Relaxed structures: VS2

Sheets with different numbers of (0001) layers were taken from layered VS2, stacked as in the bulk. Each sheet stands free in vacuum, and its atoms and in-plane lattice relaxed.

VS2 (P63/mmc), spin-polarized, relaxed in rev-vdW-DF2 (VASP):
{"group": "P6_3/mmc", "cell": {"a": 3.158, "c": 11.836}, "sites": [["S", "4f", "1/3", "2/3", 0.6247], ["V", "2c", "1/3", "2/3", 0.25]]}

A sheet of VS2 (P63/mmc), 1 layer, spin-polarized, relaxed in rev-vdW-DF2 (VASP):
3
Lattice="3.1558 0 0 -1.5779 2.733 0 0 0 15.9641" pbc="T T F"
S 0 1.822 6.493
V 1.578 0.911 7.982
S 0 1.822 9.471

A sheet of VS2 (P63/mmc), 2 layers, spin-polarized, relaxed in rev-vdW-DF2 (VASP):
6
Lattice="3.1552 0 0 -1.5776 2.7325 0 0 0 21.8763" pbc="T T F"
S 0 1.822 6.467
V 1.578 0.911 7.961
S 0 1.822 9.443
S 1.578 0.911 12.434
V 0 1.822 13.915
S 1.578 0.911 15.409

A sheet of VS2 (P63/mmc), 3 layers, spin-polarized, relaxed in rev-vdW-DF2 (VASP):
9
Lattice="3.1551 0 0 -1.5776 2.7324 0 0 0 27.7886" pbc="T T F"
S 0 1.822 6.446
V 1.578 0.911 7.941
S 0 1.822 9.421
S 1.578 0.911 12.409
V 0 1.822 13.894
S 1.578 0.911 15.38
S 0 1.822 18.367
V 1.578 0.911 19.848
S 0 1.822 21.343

A sheet of VS2 (P63/mmc), 4 layers, spin-polarized, relaxed in rev-vdW-DF2 (VASP):
12
Lattice="3.1554 0 0 -1.5777 2.7326 0 0 0 33.7009" pbc="T T F"
S 0 1.822 6.423
V 1.578 0.911 7.918
S 0 1.822 9.398
S 1.578 0.911 12.385
V 0 1.822 13.872
S 1.578 0.911 15.356
S 0 1.822 18.345
V 1.578 0.911 19.829
S 0 1.822 21.316
S 1.578 0.911 24.303
V 0 1.822 25.783
S 1.578 0.911 27.278
